Relaxed structures: AlB2PAs2

A uniaxial stress strained AlB2PAs2 along [010]. Positive strain is tensile. Indices refer to the conventional cell of the ordered crystal (Imm2). The atoms and the rest of the lattice relaxed, so that the only stress is the imposed one.

AlB2PAs2 (Imm2), -2% uniaxial strain along [010], relaxed in PBEsol (Quantum ESPRESSO):
{"group": "Imm2", "cell": {"a": 3.51, "b": 10.319, "c": 5.128}, "sites": [["Al", "2b", 0, 0.5, 0.7345], ["As", "4d", 0, 0.3163, 0.0291], ["B", "4d", 0, 0.1661, 0.7581], ["P", "2a", 0, 0, 0.941]]}

AlB2PAs2 (Imm2), -2% uniaxial strain along [010], relaxed in r2SCAN (VASP):
{"group": "Imm2", "cell": {"a": 3.523, "b": 10.345, "c": 5.13}, "sites": [["Al", "2b", 0, 0.5, 0.2657], ["As", "4d", 0, 0.3172, 0.9723], ["B", "4d", 0, 0.166, 0.2415], ["P", "2a", 0, 0, 0.0567]]}

AlB2PAs2 (Imm2), -1% uniaxial strain along [010], relaxed in PBEsol (Quantum ESPRESSO):
{"group": "Imm2", "cell": {"a": 3.509, "b": 10.424, "c": 5.109}, "sites": [["Al", "2b", 0, 0.5, 0.7355], ["As", "4d", 0, 0.3162, 0.0283], ["B", "4d", 0, 0.1657, 0.7586], ["P", "2a", 0, 0, 0.9408]]}

AlB2PAs2 (Imm2), -1% uniaxial strain along [010], relaxed in r2SCAN (VASP):
{"group": "Imm2", "cell": {"a": 3.521, "b": 10.45, "c": 5.113}, "sites": [["Al", "2b", 0, 0.5, 0.7352], ["As", "4d", 0, 0.317, 0.027], ["B", "4d", 0, 0.1657, 0.7589], ["P", "2a", 0, 0, 0.9432]]}

AlB2PAs2 (Imm2), +1% uniaxial strain along [010], relaxed in PBEsol (Quantum ESPRESSO):
{"group": "Imm2", "cell": {"a": 3.506, "b": 10.635, "c": 5.071}, "sites": [["Al", "2b", 0, 0.5, 0.7372], ["As", "4d", 0, 0.316, 0.0269], ["B", "4d", 0, 0.1651, 0.7594], ["P", "2a", 0, 0, 0.9402]]}

AlB2PAs2 (Imm2), +1% uniaxial strain along [010], relaxed in r2SCAN (VASP):
{"group": "Imm2", "cell": {"a": 3.519, "b": 10.661, "c": 5.078}, "sites": [["Al", "2b", 0, 0.5, 0.7368], ["As", "4d", 0, 0.3168, 0.0256], ["B", "4d", 0, 0.1652, 0.7596], ["P", "2a", 0, 0, 0.9428]]}

AlB2PAs2 (Imm2), +2% uniaxial strain along [010], relaxed in PBEsol (Quantum ESPRESSO):
{"group": "Imm2", "cell": {"a": 3.505, "b": 10.74, "c": 5.052}, "sites": [["Al", "2b", 0, 0.5, 0.7381], ["As", "4d", 0, 0.3159, 0.0262], ["B", "4d", 0, 0.1649, 0.7598], ["P", "2a", 0, 0, 0.9399]]}

AlB2PAs2 (Imm2), +2% uniaxial strain along [010], relaxed in r2SCAN (VASP):
{"group": "Imm2", "cell": {"a": 3.518, "b": 10.767, "c": 5.061}, "sites": [["Al", "2b", 0, 0.5, 0.2624], ["As", "4d", 0, 0.3168, 0.975], ["B", "4d", 0, 0.165, 0.2401], ["P", "2a", 0, 0, 0.0575]]}

AlB2PAs2 (Imm2), +2% uniaxial strain along [010], other dimensions held, relaxed in PBEsol (Quantum ESPRESSO):
{"group": "Imm2", "cell": {"a": 3.508, "b": 10.74, "c": 5.09}, "sites": [["Al", "2b", 0, 0.5, 0.7376], ["As", "4d", 0, 0.316, 0.0263], ["B", "4d", 0, 0.165, 0.7599], ["P", "2a", 0, 0, 0.9399]]}

AlB2PAs2 (Imm2), +2% uniaxial strain along [010], other dimensions held, relaxed in r2SCAN (VASP):
{"group": "Imm2", "cell": {"a": 3.52, "b": 10.767, "c": 5.096}, "sites": [["Al", "2b", 0, 0.5, 0.7372], ["As", "4d", 0, 0.3169, 0.0252], ["B", "4d", 0, 0.1651, 0.7599], ["P", "2a", 0, 0, 0.9426]]}
